Relaxed structures: La2PdZnAs2O2

In La2PdZnAs2O2, every As atom was replaced by P or Sb. Each began in the structure of La2PdZnAs2O2, and the atoms and the lattice relaxed within its symmetry.

La2PdZnAs2O2 (P-4m2), relaxed in PBEsol (VASP):
{"group": "P-4m2", "cell": {"a": 4.069, "c": 8.741}, "sites": [["As", "2g", 0, 0.5, 0.8284], ["La", "2g", 0, 0.5, 0.3624], ["O", "1c", 0.5, 0.5, 0.5], ["O", "1d", 0, 0, 0.5], ["Pd", "1a", 0, 0, 0], ["Zn", "1b", 0.5, 0.5, 0]]}

La2PdZnAs2O2 (P-4m2), relaxed in WC (Quantum ESPRESSO):
{"group": "P-4m2", "cell": {"a": 4.076, "c": 8.767}, "sites": [["As", "2g", 0, 0.5, 0.8277], ["La", "2g", 0, 0.5, 0.3623], ["O", "1c", 0.5, 0.5, 0.5], ["O", "1d", 0, 0, 0.5], ["Pd", "1a", 0, 0, 0], ["Zn", "1b", 0.5, 0.5, 0]]}

La2PdZnP2O2 (P-4m2), relaxed in PBEsol (VASP):
{"group": "P-4m2", "cell": {"a": 4.032, "c": 8.473}, "sites": [["La", "2g", 0, 0.5, 0.3562], ["O", "1c", 0.5, 0.5, 0.5], ["O", "1d", 0, 0, 0.5], ["P", "2g", 0, 0.5, 0.8402], ["Pd", "1a", 0, 0, 0], ["Zn", "1b", 0.5, 0.5, 0]]}

La2PdZnP2O2 (P-4m2), relaxed in TM (VASP):
{"group": "P-4m2", "cell": {"a": 4.056, "c": 8.438}, "sites": [["La", "2g", 0, 0.5, 0.3544], ["O", "1c", 0.5, 0.5, 0.5], ["O", "1d", 0, 0, 0.5], ["P", "2g", 0, 0.5, 0.8398], ["Pd", "1a", 0, 0, 0], ["Zn", "1b", 0.5, 0.5, 0]]}

La2PdZnSb2O2 (P-4m2), relaxed in PBEsol (VASP):
{"group": "P-4m2", "cell": {"a": 4.064, "c": 9.909}, "sites": [["La", "2g", 0, 0.5, 0.3787], ["O", "1c", 0.5, 0.5, 0.5], ["O", "1d", 0, 0, 0.5], ["Pd", "1a", 0, 0, 0], ["Sb", "2g", 0, 0.5, 0.8215], ["Zn", "1b", 0.5, 0.5, 0]]}

La2PdZnSb2O2 (P-4m2), relaxed in WC (Quantum ESPRESSO):
{"group": "P-4m2", "cell": {"a": 4.079, "c": 9.865}, "sites": [["La", "2g", 0, 0.5, 0.3781], ["O", "1c", 0.5, 0.5, 0.5], ["O", "1d", 0, 0, 0.5], ["Pd", "1a", 0, 0, 0], ["Sb", "2g", 0, 0.5, 0.821], ["Zn", "1b", 0.5, 0.5, 0]]}

La2PdZnSb2O2 (P-4m2), relaxed in TM (VASP):
{"group": "P-4m2", "cell": {"a": 4.089, "c": 9.827}, "sites": [["La", "2g", 0, 0.5, 0.3767], ["O", "1c", 0.5, 0.5, 0.5], ["O", "1d", 0, 0, 0.5], ["Pd", "1a", 0, 0, 0], ["Sb", "2g", 0, 0.5, 0.8215], ["Zn", "1b", 0.5, 0.5, 0]]}

La2PdZnSb2O2 (P-4m2), held on the lattice of La2PdZnAs2O2, relaxed in r2SCAN (VASP):
{"group": "P-4m2", "cell": {"a": 4.104, "c": 8.916}, "sites": [["La", "2g", 0, 0.5, 0.3706], ["O", "1c", 0.5, 0.5, 0.5], ["O", "1d", 0, 0, 0.5], ["Pd", "1a", 0, 0, 0], ["Sb", "2g", 0, 0.5, 0.8155], ["Zn", "1b", 0.5, 0.5, 0]]}

La2PdZnSb2O2 (P-4m2), held on the lattice of La2PdZnAs2O2, relaxed in PBEsol (VASP):
{"group": "P-4m2", "cell": {"a": 4.069, "c": 8.743}, "sites": [["La", "2g", 0, 0.5, 0.3683], ["O", "1c", 0.5, 0.5, 0.5], ["O", "1d", 0, 0, 0.5], ["Pd", "1a", 0, 0, 0], ["Sb", "2g", 0, 0.5, 0.8116], ["Zn", "1b", 0.5, 0.5, 0]]}

La2PdZnSb2O2 (P-4m2), held on the lattice of La2PdZnAs2O2, relaxed in TM (VASP):
{"group": "P-4m2", "cell": {"a": 4.097, "c": 8.674}, "sites": [["La", "2g", 0, 0.5, 0.3661], ["O", "1c", 0.5, 0.5, 0.5], ["O", "1d", 0, 0, 0.5], ["Pd", "1a", 0, 0, 0], ["Sb", "2g", 0, 0.5, 0.8119], ["Zn", "1b", 0.5, 0.5, 0]]}
